HfNb2Pd15Si3 (Cmmm)

This crystal was built from TiPd5Si (P4/mmm) by replacing Ti by Nb, then replacing 33.3% of the Nb by Hf in an ordered pattern.

Structure relaxed by r2SCAN in our DFT code. Also run on that structure: the hybrid HSE06 (our DFT code). Relaxed separately: PBEsol (our DFT code) and the machine-learned potential PET-OMAD-S.

Computing times, on virtual CPUs of a shared AMD EPYC server
Method | k-points | One run
r2SCAN (our DFT code) | 6×5×6 | 3.2 min on 2 CPUs
r2SCAN (VASP) | 6×5×6 | not given
PBEsol (our DFT code) | 6×5×6 | 77 s on 2 CPUs
HSE06 (our DFT code) | 6×5×6 | 86 s on 16 CPUs
HSE12 (our DFT code) | 6×5×6 | 1.8 min on 16 CPUs
PET-OMAD-S | n/a | under 1 s on 1 CPU
One run is the wall time to compute the 21-atom cell from scratch, at fixed geometry with those k-points, plus any analysis of its bands, orbitals and charges, which differs between methods.

HSE06 tends to make a metal's bands too wide and its moments too large, so a GGA is often nearer to measurement. The density of states is a broadened average over interpolated bands, and can be 20% or more from the value at the Fermi level itself.

Formation energy (eV/atom): r2SCAN gives −0.612, PBEsol gives −0.637, PET-OMAD-S gives −0.659
Volume per atom (Å³): r2SCAN gives 15.37, PBEsol gives 15.10, PET-OMAD-S gives 15.06
Bulk modulus (GPa): PBEsol gives 203, PET-OMAD-S gives 189
Density of states within 0.4 eV of E_F (states/eV per atom): r2SCAN gives 0.59, HSE06 gives 0.45, PBEsol gives 0.62
Shear modulus (GPa): PBEsol gives 67, PET-OMAD-S gives 74
Debye temperature from elasticity (K): PBEsol gives 338, PET-OMAD-S gives 355

It has no band gap in r2SCAN, and the states at the Fermi level are mainly Nb d and Pd d. It has none in HSE06 or HSE12 either.

At 0 K, PBEsol finds no imaginary vibration at the zone centre.

data_HfNb2Pd15Si3
_symmetry_space_group_name_H-M 'Cmmm'
_symmetry_Int_Tables_number 65
_cell_length_a 5.59
_cell_length_b 16.811
_cell_length_c 6.871
_cell_angle_alpha 90
_cell_angle_beta 90
_cell_angle_gamma 90
loop_
_atom_site_label
_atom_site_fract_x
_atom_site_fract_y
_atom_site_fract_z
Si1 0 0.5 0.5
Si2 0 0.1664 0.5
Hf1 0 0 0
Nb1 0 0.3334 0
Pd1 0 0.5 0
Pd2 0 0.1679 0
Pd3 0.2523 0.0843 0.2895
Pd4 0.25 0.25 0.289